Relaxed structures: CaAgZnSi2

The Zn and Ag atoms of CaAgZnSi2 were arranged in different patterns on the sites that they share. All patterns used one cell of 15 atoms with 6 of these sites, and the atoms and the lattice relaxed.

CaAgZnSi2 (F222), I-4m2 order, relaxed in r2SCAN:
{"group": "F222", "cell": {"a": 5.914, "b": 5.921, "c": 10.504}, "sites": [["Ag", "4c", 0.25, 0.25, 0.25], ["Ca", "4a", 0, 0, 0], ["Si", "8g", 0, 0, 0.3899], ["Zn", "4d", 0.25, 0.25, 0.75]]}

CaAgZnSi2 (F222), I-4m2 order, relaxed in PBEsol:
{"group": "F222", "cell": {"a": 5.859, "b": 5.864, "c": 10.437}, "sites": [["Ag", "4c", 0.25, 0.25, 0.25], ["Ca", "4a", 0, 0, 0], ["Si", "8g", 0, 0, 0.3893], ["Zn", "4d", 0.25, 0.25, 0.75]]}

CaAgZnSi2 (F222), I-4m2 order, relaxed in r2SCAN+SOC:
{"group": "F222", "cell": {"a": 5.914, "b": 5.917, "c": 10.506}, "sites": [["Ag", "4c", 0.25, 0.25, 0.25], ["Ca", "4a", 0, 0, 0], ["Si", "8g", 0, 0, 0.3899], ["Zn", "4d", 0.25, 0.25, 0.75]]}

CaAgZnSi2 (F222), F222 order, relaxed in PBEsol:
{"group": "F222", "cell": {"a": 5.858, "b": 10.405, "c": 17.675}, "sites": [["Ag", "4c", 0.25, 0.25, 0.25], ["Ag", "8h", 0.25, 0.25, 0.0839], ["Ca", "4a", 0, 0, 0], ["Ca", "8g", 0, 0, 0.3334], ["Si", "8f", 0, 0.1107, 0.5], ["Si", "16k", 0.0073, 0.1112, 0.8336], ["Zn", "4d", 0.25, 0.25, 0.75], ["Zn", "8h", 0.25, 0.25, 0.5818]]}

CaAgZnSi2 (F222), F222 order, relaxed in r2SCAN+SOC:
{"group": "F222", "cell": {"a": 5.915, "b": 10.461, "c": 17.84}, "sites": [["Ag", "4c", 0.25, 0.25, 0.25], ["Ag", "8h", 0.25, 0.25, 0.0841], ["Ca", "4a", 0, 0, 0], ["Ca", "8g", 0, 0, 0.3334], ["Si", "8f", 0, 0.1102, 0.5], ["Si", "16k", 0.008, 0.1107, 0.8336], ["Zn", "4d", 0.25, 0.25, 0.75], ["Zn", "8h", 0.25, 0.25, 0.5816]]}

CaAgZnSi2 (C2), relaxed in PBEsol:
{"group": "C2", "cell": {"a": 5.886, "b": 17.593, "c": 5.972, "beta": 119.39}, "sites": [["Ag", "2b", 0, 0.081, 0.5], ["Ag", "2b", 0, 0.251, 0.5], ["Ag", "2b", 0, 0.7507, 0.5], ["Ca", "2a", 0, 0.0003, 0], ["Ca", "2a", 0, 0.3329, 0], ["Ca", "2a", 0, 0.6667, 0], ["Si", "4c", 0.1064, 0.4984, 0.224], ["Si", "4c", 0.1096, 0.8366, 0.2221], ["Si", "4c", 0.1119, 0.1651, 0.2203], ["Zn", "2b", 0, 0.4156, 0.5], ["Zn", "2b", 0, 0.5836, 0.5], ["Zn", "2b", 0, 0.9181, 0.5]]}

CaAgZnSi2 (C2), relaxed in r2SCAN+SOC:
{"group": "C2", "cell": {"a": 5.937, "b": 17.767, "c": 6.012, "beta": 119.45}, "sites": [["Ag", "2b", 0, 0.081, 0.5], ["Ag", "2b", 0, 0.2508, 0.5], ["Ag", "2b", 0, 0.7508, 0.5], ["Ca", "2a", 0, 0.0004, 0], ["Ca", "2a", 0, 0.3326, 0], ["Ca", "2a", 0, 0.667, 0], ["Si", "4c", 0.106, 0.4982, 0.2232], ["Si", "4c", 0.1092, 0.8371, 0.221], ["Si", "4c", 0.1119, 0.1648, 0.2188], ["Zn", "2b", 0, 0.4155, 0.5], ["Zn", "2b", 0, 0.5835, 0.5], ["Zn", "2b", 0, 0.9181, 0.5]]}
